Computed properties of Pd4Cu3InSn (Cm)

This crystal was built from Pd4Cu3Sn2 (C2/m) by replacing 50% of the Sn by In in an ordered pattern.

How was it computed?
The geometry is from r2SCAN (our DFT code, 500 eV cutoff) under symmetry constraints. Values from the hybrid HSE06 (our DFT code) and the machine-learned potential PET-MAD-S 1.6 follow a separate relaxation.

Computing times, on virtual CPUs of a shared AMD EPYC server
Method | k-points | One run
r2SCAN (our DFT code) | 8×8×4 | 3.1 min on 1 CPU
r2SCAN+rVV10 (VASP) | 8×8×4 | not given
mBEEF (VASP) | 8×8×4 | not given
HSEsol (our DFT code) | 8×8×4 | 2.7 min on 8 CPUs
HSE06 (our DFT code) | 8×8×4 | 2.6 min on 8 CPUs
PET-MAD-S 1.6 | n/a | under 1 s on 1 CPU
One run is the wall time to compute the 9-atom cell from scratch, at fixed geometry with those k-points, plus any analysis of its bands, orbitals and charges, which differs between methods.

r2SCAN: This metal's shear constants change too much with the k-mesh or smearing to give. HSE06 tends to make a metal's bands too wide and its moments too large, so a GGA is often nearer to measurement. The density of states is a broadened average over interpolated bands, and can be 20% or more from the value at the Fermi level itself.

Where are the atoms?
data_Pd4Cu3InSn
_symmetry_space_group_name_H-M 'Cm'
_symmetry_Int_Tables_number 8
_cell_length_a 8.251
_cell_length_b 4.068
_cell_length_c 8.211
_cell_angle_alpha 90
_cell_angle_beta 102.5
_cell_angle_gamma 90
loop_
_atom_site_label
_atom_site_fract_x
_atom_site_fract_y
_atom_site_fract_z
Cu1 0.0016 0 0.0039
Cu2 0.655 0 0.5478
Cu3 0.3447 0 0.4499
Pd1 0.9868 0 0.668
Pd2 0.0122 0 0.3364
Pd3 0.6627 0 0.8892
Pd4 0.3378 0 0.1068
In1 0.6777 0 0.228
Sn1 0.3214 0 0.7701

What does the calculation predict?
Formation energy (eV/atom): r2SCAN gives −0.333, HSE06 gives −0.481, PET-MAD-S 1.6 gives −0.316
Volume per atom (Å³): r2SCAN gives 14.95, HSE06 gives 15.15, PET-MAD-S 1.6 gives 14.96
Bulk modulus (GPa): r2SCAN gives 153, HSE06 gives 139, PET-MAD-S 1.6 gives 126
Density of states within 0.4 eV of E_F (states/eV per atom): r2SCAN gives 0.32, HSE06 gives 0.26

It has no band gap in r2SCAN. It has none in HSEsol or HSE06 either.

What is known of its stability?
At 0 K, PBEsol in our DFT code finds no imaginary vibration at the zone centre.